Relaxed structures: Ba2TaSnO6

In Ba2TaSnO6, every Ta atom was replaced by Nb or Ru. Each began in the structure of Ba2TaSnO6, and the atoms and the lattice relaxed within its symmetry.

Ba2TaSnO6 (P4/mmm), relaxed in LAK (VASP):
{"group": "P4/mmm", "cell": {"a": 4.192, "c": 8.51}, "sites": [["Ba", "2h", 0.5, 0.5, 0.2536], ["O", "2e", 0, 0.5, 0.5], ["O", "2f", 0, 0.5, 0], ["O", "2g", 0, 0, 0.2314], ["Sn", "1b", 0, 0, 0.5], ["Ta", "1a", 0, 0, 0]]}

Ba2NbSnO6 (P4/mmm), relaxed in PBE (VASP):
{"group": "P4/mmm", "cell": {"a": 4.193, "c": 8.444}, "sites": [["Ba", "2h", 0.5, 0.5, 0.2507], ["Nb", "1a", 0, 0, 0], ["O", "2e", 0, 0.5, 0.5], ["O", "2f", 0, 0.5, 0], ["O", "2g", 0, 0, 0.2326], ["Sn", "1b", 0, 0, 0.5]]}

Ba2NbSnO6 (P4/mmm), relaxed in LAK (VASP):
{"group": "P4/mmm", "cell": {"a": 4.192, "c": 8.337}, "sites": [["Ba", "2h", 0.5, 0.5, 0.2475], ["Nb", "1a", 0, 0, 0], ["O", "2e", 0, 0.5, 0.5], ["O", "2f", 0, 0.5, 0], ["O", "2g", 0, 0, 0.2399], ["Sn", "1b", 0, 0, 0.5]]}

Ba2RuSnO6 (P4/mmm), spin-polarized, relaxed in LAK (VASP):
{"group": "P4/mmm", "cell": {"a": 4.105, "c": 8.312}, "sites": [["Ba", "2h", 0.5, 0.5, 0.2435], ["O", "2e", 0, 0.5, 0.5], ["O", "2f", 0, 0.5, 0], ["O", "2g", 0, 0, 0.2472], ["Ru", "1a", 0, 0, 0], ["Sn", "1b", 0, 0, 0.5]]}
